Relaxed structures: Sc3In3SnSe8

Hydrostatic pressure was applied to Sc3In3SnSe8. The atoms and the lattice relaxed at each pressure.

Sc3In3SnSe8 (R-3m), relaxed in r2SCAN (VASP):
{"group": "R-3m", "cell": {"a": 7.868, "c": 22.71}, "sites": [["In", "9e", 0, 0.5, 0], ["Sc", "9d", 0, 0.5, 0.5], ["Se", "6c", 0, 0, 0.2337], ["Se", "18h", 0.0033, 0.5016, 0.7664], ["Sn", "3b", 0, 0, 0.5]]}

Sc3In3SnSe8 (R-3m), at 1 GPa, relaxed in r2SCAN (VASP):
{"group": "R-3m", "cell": {"a": 7.838, "c": 22.181}, "sites": [["In", "9e", 0, 0.5, 0], ["Sc", "9d", 0, 0.5, 0.5], ["Se", "6c", 0, 0, 0.2353], ["Se", "18h", 0.0064, 0.5032, 0.7648], ["Sn", "3b", 0, 0, 0.5]]}

Sc3In3SnSe8 (R-3m), at 1 GPa, relaxed in PBEsol (GPAW):
{"group": "R-3m", "cell": {"a": 7.73, "c": 21.685}, "sites": [["In", "9e", 0, 0.5, 0], ["Sc", "9d", 0, 0.5, 0.5], ["Se", "6c", 0, 0, 0.237], ["Se", "18h", 0.0101, 0.505, 0.763], ["Sn", "3b", 0, 0, 0.5]]}

Sc3In3SnSe8 (R-3m), at 2 GPa, relaxed in r2SCAN (VASP):
{"group": "R-3m", "cell": {"a": 7.799, "c": 21.876}, "sites": [["In", "9e", 0, 0.5, 0], ["Sc", "9d", 0, 0.5, 0.5], ["Se", "6c", 0, 0, 0.2363], ["Se", "18h", 0.008, 0.504, 0.7637], ["Sn", "3b", 0, 0, 0.5]]}

Sc3In3SnSe8 (R-3m), at 2 GPa, relaxed in PBEsol (GPAW):
{"group": "R-3m", "cell": {"a": 7.685, "c": 21.47}, "sites": [["In", "9e", 0, 0.5, 0], ["Sc", "9d", 0, 0.5, 0.5], ["Se", "6c", 0, 0, 0.2377], ["Se", "18h", 0.0115, 0.5057, 0.762], ["Sn", "3b", 0, 0, 0.5]]}

Sc3In3SnSe8 (R-3m), at 4 GPa, relaxed in r2SCAN (VASP):
{"group": "R-3m", "cell": {"a": 7.721, "c": 21.444}, "sites": [["In", "9e", 0, 0.5, 0], ["Sc", "9d", 0, 0.5, 0.5], ["Se", "6c", 0, 0, 0.2376], ["Se", "18h", 0.0103, 0.5052, 0.762], ["Sn", "3b", 0, 0, 0.5]]}

Sc3In3SnSe8 (R-3m), at 4 GPa, relaxed in PBEsol (GPAW):
{"group": "R-3m", "cell": {"a": 7.614, "c": 21.027}, "sites": [["In", "9e", 0, 0.5, 0], ["Sc", "9d", 0, 0.5, 0.5], ["Se", "6c", 0, 0, 0.2391], ["Se", "18h", 0.0148, 0.5074, 0.76], ["Sn", "3b", 0, 0, 0.5]]}
